Ru6CoSi7 (P4/mmm)

The starting structure is that of RuSi (Pm-3m), with 1/7 of the Ru replaced by Co in one ordered arrangement.

How was it computed?
PBEsol: plane-wave DFT, gave the structure
HSE06: hybrid DFT, relaxed for itself
MACE-MPA-0: machine-learned potential, relaxed for itself

Computing times, on virtual CPUs of a shared AMD EPYC server
Method | k-points | One run
PBEsol | 11×11×2 | 39 s on 1 CPU
r2SCAN | 11×11×2 | 43 s on 1 CPU
HSE06 | 10×10×2 | 44 s on 6 CPUs
MACE-MPA-0 | n/a | under 1 s on 1 CPU
One run is the wall time to compute the 14-atom cell from scratch, at fixed geometry with those k-points, plus any analysis of its bands, orbitals and charges, which differs between methods.

The properties listed below are for a state with no moment on Co. HSE06 tends to make a metal's bands too wide and its moments too large, so a GGA is often nearer to measurement. The density of states is a broadened average over interpolated bands, and can be 20% or more from the value at the Fermi level itself.

Where are the atoms?
{"space_group": "P4/mmm (No. 123)", "abc_angstrom": [2.901, 2.901, 20.073], "angles": [90, 90, 90], "sites": [["Si", "2h", 0.5, 0.5, 0.3546], ["Si", "2h", 0.5, 0.5, 0.2093], ["Si", "2h", 0.5, 0.5, 0.0637], ["Si", "1d", 0.5, 0.5, 0.5], ["Co", "1a", 0, 0, 0], ["Ru", "2g", 0, 0, 0.4274], ["Ru", "2g", 0, 0, 0.2821], ["Ru", "2g", 0, 0, 0.1366]]}

What does the calculation predict?
Property | PBEsol | HSE06 | MACE-MPA-0
Formation energy (eV/atom) | −0.682 | −0.731 | −0.597
Volume per atom (Å³) | 12.06 | 11.94 | 12.34
Bulk modulus (GPa) | 270 | 285 | 298
Density of states within 0.4 eV of E_F (states/eV per atom) | 0.25 | 0.15 | n/a
Shear modulus (GPa) | 106 | 93 | 109
Debye temperature from elasticity (K) | 516 | 483 | 524

It has no band gap in PBEsol, and the states at the Fermi level are mainly Ru d and Co d. It has none in HSE06 either.

What is known of its stability?
At 0 K, PBEsol finds no imaginary vibration at the zone centre.